Trigonal Sn2Pb5Si from first principles

Sn2Pb5Si was derived from Sn2Ge5Si (R3m; itself made from Ge by substitution) by replacing Ge by Pb.

The geometry is from r2SCAN (our DFT code, 500 eV cutoff) under symmetry constraints. Values from PBE (our DFT code), the machine-learned potential PET-OMAD-S and SCAN (VASP) follow a separate relaxation.

Computing times, on virtual CPUs of a shared Intel Xeon (Granite Rapids) server
Method | k-points | One run
r2SCAN (our DFT code) | 9×9×9 | 2.8 min on 4 CPUs
r2SCAN (VASP) | 9×9×9 | not given
PBE (our DFT code) | 9×9×9 | 4.3 min on 2 CPUs
SCAN (VASP) | 9×9×9 | not given
PET-OMAD-S | n/a | under 1 s on 1 CPU
One run is the wall time to compute the 8-atom cell from scratch, at fixed geometry with those k-points, plus any analysis of its bands, orbitals and charges, which differs between methods.

A machine-learned potential finds that this structure, once disturbed, distorts and gains at least 103 meV per atom. The density of states is a broadened average over interpolated bands, and can be 20% or more from the value at the Fermi level itself.

Formation energy (eV/atom): r2SCAN gives 0.218, PBE gives 0.265, PET-OMAD-S gives 0.264, SCAN gives 0.175
Volume per atom (Å³): r2SCAN gives 37.28, PBE gives 38.92, PET-OMAD-S gives 36.72, SCAN gives 36.69
Bulk modulus (GPa): PET-OMAD-S gives 33
Density of states at E_F (states/eV per atom): r2SCAN gives 0.20, PBE gives 0.27, SCAN gives 0.20

It has no band gap in r2SCAN.

At 0 K, PET-OMAD-S finds a vibration that is very soft or unstable. In r2SCAN it is unstable against its elements.

The crystal is trigonal (R3m). Its primitive cell in extended XYZ format, in Å:
8
Lattice="2.3514 -4.0727 0 2.3514 4.0727 0 2.3514 1.3576 15.5693" pbc="T T T"
Si 4.703 0 0.049
Pb 4.703 0 14.838
Pb 4.703 0 11.814
Pb 4.703 2.715 7.866
Pb 2.351 1.358 6.688
Pb 2.351 1.358 3.701
Sn 4.703 2.715 10.778
Sn 4.703 0 2.651